Relaxed structures: InCuSnS3

In InCuSnS3, every Sn atom was replaced by Ge or Pb. Each began in the structure of InCuSnS3, and the atoms and the lattice relaxed within its symmetry.

InCuGeS3 (Ama2), unstable to distortion according to a learned potential, relaxed in PBEsol (GPAW):
{"group": "Ama2", "cell": {"a": 10.31, "b": 11.444, "c": 3.87}, "sites": [["Cu", "4b", 0.25, 0.0429, 0.4183], ["Ge", "4b", 0.25, 0.2386, 0.8296], ["In", "4a", 0, 0, 0.0249], ["S", "4b", 0.25, 0.4104, 0.4663], ["S", "8c", 0.0631, 0.142, 0.541]]}

InCuPbS3 (Ama2), unstable to distortion according to a learned potential, relaxed in PBEsol (GPAW):
{"group": "Ama2", "cell": {"a": 10.242, "b": 12.315, "c": 3.824}, "sites": [["Cu", "4b", 0.25, 0.052, 0.4734], ["In", "4a", 0, 0, 0.9676], ["Pb", "4b", 0.25, 0.2563, 0.9746], ["S", "4b", 0.25, 0.4313, 0.4718], ["S", "8c", 0.0531, 0.138, 0.4669]]}

InCuGeS3 (Ama2), held on the lattice of InCuSnS3, relaxed in r2SCAN (VASP):
{"group": "Ama2", "cell": {"a": 10.409, "b": 12.274, "c": 3.925}, "sites": [["Cu", "4b", 0.25, 0.0206, 0.4501], ["Ge", "4b", 0.25, 0.2343, 0.794], ["In", "4a", 0, 0, 0.0211], ["S", "4b", 0.25, 0.4043, 0.4839], ["S", "8c", 0.0701, 0.13, 0.536]]}

InCuGeS3 (Ama2), held on the lattice of InCuSnS3, relaxed in PBEsol (GPAW):
{"group": "Ama2", "cell": {"a": 10.26, "b": 12.004, "c": 3.866}, "sites": [["Cu", "4b", 0.25, 0.0318, 0.4331], ["Ge", "4b", 0.25, 0.2376, 0.8159], ["In", "4a", 0, 0, 0.0234], ["S", "4b", 0.25, 0.4076, 0.4709], ["S", "8c", 0.0656, 0.1362, 0.5389]]}
